Relaxed structures: C4H6I2N2Zn

Hydrostatic pressure was applied to C4H6I2N2Zn. The atoms and the lattice relaxed at each pressure.

C4H6I2N2Zn (Cmcm), relaxed in HSE06+D3 (VASP):
{"group": "Cmcm", "cell": {"a": 8.761, "b": 11.258, "c": 10.75}, "sites": [["C", "8f", 0, 0.1764, 0.557], ["C", "8f", 0, 0.2695, 0.0342], ["H", "8f", 0, 0.2166, 0.6492], ["H", "16h", 0.1018, 0.1215, 0.5459], ["I", "8g", 0.2489, 0.0763, 0.25], ["N", "8f", 0, 0.3441, 0.1072], ["Zn", "4c", 0, 0.4623, 0.25]]}

C4H6I2N2Zn (Cmcm), relaxed in rVV10 (our DFT code):
{"group": "Cmcm", "cell": {"a": 8.598, "b": 11.058, "c": 10.572}, "sites": [["C", "8f", 0, 0.1721, 0.5607], ["C", "8f", 0, 0.2691, 0.0307], ["H", "8f", 0, 0.2114, 0.6558], ["H", "16h", 0.1044, 0.116, 0.5485], ["I", "8g", 0.2414, 0.0841, 0.25], ["N", "8f", 0, 0.3468, 0.104], ["Zn", "4c", 0, 0.4674, 0.25]]}

C4H6I2N2Zn (Cmcm), relaxed in vdW-DF3-opt2 (Quantum ESPRESSO):
{"group": "Cmcm", "cell": {"a": 8.575, "b": 10.988, "c": 10.565}, "sites": [["C", "8f", 0, 0.1726, 0.5602], ["C", "8f", 0, 0.2694, 0.0314], ["H", "8f", 0, 0.213, 0.6558], ["H", "16h", 0.1055, 0.1156, 0.5484], ["I", "8g", 0.2438, 0.0846, 0.25], ["N", "8f", 0, 0.3477, 0.1052], ["Zn", "4c", 0, 0.467, 0.25]]}

C4H6I2N2Zn (Cmcm), relaxed in r2SCAN+rVV10 (our DFT code):
{"group": "Cmcm", "cell": {"a": 8.612, "b": 10.963, "c": 10.576}, "sites": [["C", "8f", 0, 0.1732, 0.5576], ["C", "8f", 0, 0.2706, 0.0328], ["H", "8f", 0, 0.2124, 0.6523], ["H", "16h", 0.1038, 0.1171, 0.545], ["I", "8g", 0.246, 0.0845, 0.25], ["N", "8f", 0, 0.3484, 0.1055], ["Zn", "4c", 0, 0.4663, 0.25]]}

C4H6I2N2Zn (Cmcm), at 2 GPa, relaxed in HSE06+D3 (VASP):
{"group": "Cmcm", "cell": {"a": 8.288, "b": 10.613, "c": 10.261}, "sites": [["C", "8f", 0, 0.1675, 0.5627], ["C", "8f", 0, 0.2712, 0.0263], ["H", "8f", 0, 0.205, 0.6611], ["H", "16h", 0.1079, 0.1106, 0.5479], ["I", "8g", 0.2374, 0.0927, 0.25], ["N", "8f", 0, 0.3539, 0.0984], ["Zn", "4c", 0, 0.4735, 0.25]]}

C4H6I2N2Zn (Cmcm), at 2 GPa, relaxed in rVV10 (our DFT code):
{"group": "Cmcm", "cell": {"a": 8.314, "b": 10.438, "c": 10.19}, "sites": [["C", "8f", 0, 0.1632, 0.5636], ["C", "8f", 0, 0.2713, 0.0238], ["H", "8f", 0, 0.1984, 0.6646], ["H", "16h", 0.1083, 0.1051, 0.5474], ["I", "8g", 0.2349, 0.0993, 0.25], ["N", "8f", 0, 0.3573, 0.0954], ["Zn", "4c", 0, 0.4781, 0.25]]}

C4H6I2N2Zn (Cmcm), at 2 GPa, relaxed in vdW-DF3-opt2 (Quantum ESPRESSO):
{"group": "Cmcm", "cell": {"a": 8.224, "b": 10.39, "c": 10.165}, "sites": [["C", "8f", 0, 0.1637, 0.5631], ["C", "8f", 0, 0.272, 0.0243], ["H", "8f", 0, 0.1996, 0.6648], ["H", "16h", 0.1103, 0.1049, 0.5468], ["I", "8g", 0.2351, 0.1001, 0.25], ["N", "8f", 0, 0.3588, 0.0962], ["Zn", "4c", 0, 0.4778, 0.25]]}

C4H6I2N2Zn (Cmcm), at 2 GPa, relaxed in r2SCAN+rVV10 (our DFT code):
{"group": "Cmcm", "cell": {"a": 8.236, "b": 10.391, "c": 10.181}, "sites": [["C", "8f", 0, 0.1651, 0.5618], ["C", "8f", 0, 0.2729, 0.0253], ["H", "8f", 0, 0.2004, 0.6621], ["H", "16h", 0.1088, 0.1072, 0.5452], ["I", "8g", 0.2363, 0.0983, 0.25], ["N", "8f", 0, 0.3585, 0.0967], ["Zn", "4c", 0, 0.4761, 0.25]]}

C4H6I2N2Zn (Cmcm), at 4 GPa, relaxed in HSE06+D3 (VASP):
{"group": "Cmcm", "cell": {"a": 8.02, "b": 10.259, "c": 10.049}, "sites": [["C", "8f", 0, 0.1629, 0.5648], ["C", "8f", 0, 0.273, 0.0219], ["H", "8f", 0, 0.1983, 0.6663], ["H", "16h", 0.1116, 0.1049, 0.5477], ["I", "8g", 0.231, 0.1013, 0.25], ["N", "8f", 0, 0.3606, 0.0929], ["Zn", "4c", 0, 0.4789, 0.25]]}

C4H6I2N2Zn (Cmcm), at 4 GPa, relaxed in rVV10 (our DFT code):
{"group": "Cmcm", "cell": {"a": 8.133, "b": 10.052, "c": 10.018}, "sites": [["C", "8f", 0, 0.1588, 0.5652], ["C", "8f", 0, 0.2741, 0.019], ["H", "8f", 0, 0.191, 0.6689], ["H", "16h", 0.1109, 0.0996, 0.5464], ["I", "8g", 0.2308, 0.1083, 0.25], ["N", "8f", 0, 0.365, 0.0898], ["Zn", "4c", 0, 0.484, 0.25]]}

C4H6I2N2Zn (Cmcm), at 4 GPa, relaxed in vdW-DF3-opt2 (Quantum ESPRESSO):
{"group": "Cmcm", "cell": {"a": 8.002, "b": 10.031, "c": 9.999}, "sites": [["C", "8f", 0, 0.1598, 0.5648], ["C", "8f", 0, 0.2748, 0.0196], ["H", "8f", 0, 0.1929, 0.6693], ["H", "16h", 0.1135, 0.0999, 0.546], ["I", "8g", 0.2298, 0.1085, 0.25], ["N", "8f", 0, 0.3664, 0.0905], ["Zn", "4c", 0, 0.4833, 0.25]]}

C4H6I2N2Zn (Cmcm), at 4 GPa, relaxed in r2SCAN+rVV10 (our DFT code):
{"group": "Cmcm", "cell": {"a": 8.037, "b": 10.035, "c": 9.998}, "sites": [["C", "8f", 0, 0.1606, 0.5638], ["C", "8f", 0, 0.2751, 0.0204], ["H", "8f", 0, 0.1933, 0.667], ["H", "16h", 0.1116, 0.1018, 0.5449], ["I", "8g", 0.2319, 0.1067, 0.25], ["N", "8f", 0, 0.3653, 0.091], ["Zn", "4c", 0, 0.4812, 0.25]]}

C4H6I2N2Zn (Cmcm), at 8 GPa, relaxed in HSE06+D3 (VASP):
{"group": "Cmcm", "cell": {"a": 7.719, "b": 9.763, "c": 9.816}, "sites": [["C", "8f", 0, 0.1556, 0.5669], ["C", "8f", 0, 0.2754, 0.0151], ["H", "8f", 0, 0.1867, 0.6721], ["H", "16h", 0.1163, 0.0964, 0.5463], ["I", "8g", 0.2264, 0.1138, 0.25], ["N", "8f", 0, 0.3697, 0.0847], ["Zn", "4c", 0, 0.4837, 0.25]]}

C4H6I2N2Zn (Cmcm), at 8 GPa, relaxed in rVV10 (our DFT code):
{"group": "Cmcm", "cell": {"a": 7.791, "b": 9.654, "c": 9.851}, "sites": [["C", "8f", 0, 0.1537, 0.5674], ["C", "8f", 0, 0.2774, 0.012], ["H", "8f", 0, 0.1813, 0.6739], ["H", "16h", 0.116, 0.0938, 0.5453], ["I", "8g", 0.2255, 0.1181, 0.25], ["N", "8f", 0, 0.3731, 0.0825], ["Zn", "4c", 0, 0.4862, 0.25]]}

C4H6I2N2Zn (Cmcm), at 8 GPa, relaxed in vdW-DF3-opt2 (Quantum ESPRESSO):
{"group": "Cmcm", "cell": {"a": 7.692, "b": 9.607, "c": 9.803}, "sites": [["C", "8f", 0, 0.1537, 0.5671], ["C", "8f", 0, 0.2777, 0.0123], ["H", "8f", 0, 0.182, 0.6749], ["H", "16h", 0.1185, 0.0931, 0.545], ["I", "8g", 0.2257, 0.1193, 0.25], ["N", "8f", 0, 0.3745, 0.083], ["Zn", "4c", 0, 0.4859, 0.25]]}

C4H6I2N2Zn (Cmcm), at 8 GPa, relaxed in r2SCAN+rVV10 (our DFT code):
{"group": "Cmcm", "cell": {"a": 7.734, "b": 9.623, "c": 9.797}, "sites": [["C", "8f", 0, 0.1548, 0.5665], ["C", "8f", 0, 0.2776, 0.0135], ["H", "8f", 0, 0.1833, 0.6728], ["H", "16h", 0.1163, 0.0951, 0.5445], ["I", "8g", 0.2275, 0.1168, 0.25], ["N", "8f", 0, 0.373, 0.0837], ["Zn", "4c", 0, 0.4839, 0.25]]}
